Monoclinic BeZn3TeS3 from first principles

This crystal was derived from BeZn3Te4 (I-42m) by replacing 75% of the Te by S in an ordered pattern.

How was it computed?
We optimised the atoms and lattice with plane-wave r2SCAN in our DFT code, keeping the symmetry. We then ran the hybrid HSE06 (our DFT code) on the result. For comparison we relaxed it with PBEsol (our DFT code).

Computing times, on virtual CPUs of a shared AMD EPYC server
Method | k-points | One run
r2SCAN (our DFT code) | 6×6×6 | 1.9 min on 1 CPU
PBEsol (our DFT code) | 6×6×6 | 75 s on 1 CPU
MN15 (VASP) | 3×3×3 | not given
HSE06 (our DFT code) | 3×3×3 | 61 s on 1 CPU
One run is the wall time to compute the 8-atom cell from scratch, at fixed geometry with those k-points, plus any analysis of its bands, orbitals and charges, which differs between methods.

Spin-orbit coupling is left out of the properties listed below, though the crystal holds Te. The formation energy's elemental references include the S8 molecule.

Where are the atoms?
The crystal is monoclinic (Cm). Its primitive cell in extended XYZ format, in Å:
8
Lattice="2.6925 -2.7451 5.4148 -2.7451 2.6925 5.4148 -2.7098 -2.7098 -5.3885" pbc="T T T"
Be -2.619 -2.619 -0.075
Zn -0.107 -0.107 -0.061
Zn -2.647 -0.142 2.811
Zn -0.142 -2.647 2.811
S -3.992 -1.455 -1.26
S -1.461 -1.461 1.276
S -1.455 -3.992 -1.26
Te -1.311 -1.311 6.719

What does the calculation predict?
Property | r2SCAN | HSE06 | PBEsol
Band gap (eV) | 2.48 | 3.01 | 1.93
Formation energy (eV/atom) | −0.872 | n/a | −0.722
Volume per atom (Å³) | 20.14 | n/a | 19.72
Mean static permittivity | 9.1 | n/a | 9.6
Bulk modulus (GPa) | n/a | n/a | 73

In r2SCAN the gap is direct; the valence edge is mainly S p and Te p. MN15 typically makes a semiconductor's gap 1.1 eV too wide. The hybrid MN15 in the program VASP disagrees on the band gap, giving 4.28 eV.

What is known of its stability?
At 0 K, r2SCAN finds no imaginary vibration at the zone centre. Its r2SCAN energy of mixing from BeZn3Te4 and BeZn3S4 in the I-42m structure is +47 meV/atom.